Relaxed structures: RuCo2NiSi8

Biaxial strain was applied to RuCo2NiSi8 in the (100) plane. Positive strain is tensile. Indices refer to the conventional cell of the ordered crystal (P2/m). On the hexagonal axes of the simpler crystal in which Ni and Ru aren't told apart, (100) is of the type {0001}. The atoms and the rest of the lattice relaxed, so that the only stress is the imposed one.

RuCo2NiSi8 (P2/m), -1.2% biaxial strain in the (100) plane, relaxed in PBE:
{"group": "P2/m", "cell": {"a": 6.634, "b": 3.785, "c": 6.774, "beta": 109.47}, "sites": [["Co", "1a", 0, 0, 0], ["Co", "1e", 0.5, 0.5, 0], ["Ni", "1f", 0, 0.5, 0.5], ["Ru", "1g", 0.5, 0, 0.5], ["Si", "2m", 0.1136, 0, 0.3636], ["Si", "2m", 0.3721, 0, 0.1163], ["Si", "2n", 0.1265, 0.5, 0.8775], ["Si", "2n", 0.3711, 0.5, 0.643]]}

RuCo2NiSi8 (P2/m), -2.4% biaxial strain in the (100) plane, relaxed in PBE:
{"group": "P2/m", "cell": {"a": 6.554, "b": 3.74, "c": 6.864, "beta": 108.85}, "sites": [["Co", "1a", 0, 0, 0], ["Co", "1e", 0.5, 0.5, 0], ["Ni", "1f", 0, 0.5, 0.5], ["Ru", "1g", 0.5, 0, 0.5], ["Si", "2m", 0.1117, 0, 0.358], ["Si", "2m", 0.3733, 0, 0.1214], ["Si", "2n", 0.1256, 0.5, 0.8745], ["Si", "2n", 0.3741, 0.5, 0.6496]]}

RuCo2NiSi8 (P2/m), -3.6% biaxial strain in the (100) plane, relaxed in PBE:
{"group": "P2/m", "cell": {"a": 6.473, "b": 3.694, "c": 6.979, "beta": 108.18}, "sites": [["Co", "1a", 0, 0, 0], ["Co", "1e", 0.5, 0.5, 0], ["Ni", "1f", 0, 0.5, 0.5], ["Ru", "1g", 0.5, 0, 0.5], ["Si", "2m", 0.1103, 0, 0.3509], ["Si", "2m", 0.3745, 0, 0.127], ["Si", "2n", 0.1246, 0.5, 0.8711], ["Si", "2n", 0.3775, 0.5, 0.6566]]}

RuCo2NiSi8 (P2/m), -3.6% biaxial strain in the (100) plane, other dimensions held, relaxed in PBE:
{"group": "P2/m", "cell": {"a": 6.473, "b": 3.694, "c": 6.674, "beta": 109.28}, "sites": [["Co", "1a", 0, 0, 0], ["Co", "1e", 0.5, 0.5, 0], ["Ni", "1f", 0, 0.5, 0.5], ["Ru", "1g", 0.5, 0, 0.5], ["Si", "2m", 0.1122, 0, 0.3616], ["Si", "2m", 0.3722, 0, 0.1177], ["Si", "2n", 0.1256, 0.5, 0.8762], ["Si", "2n", 0.3709, 0.5, 0.6452]]}
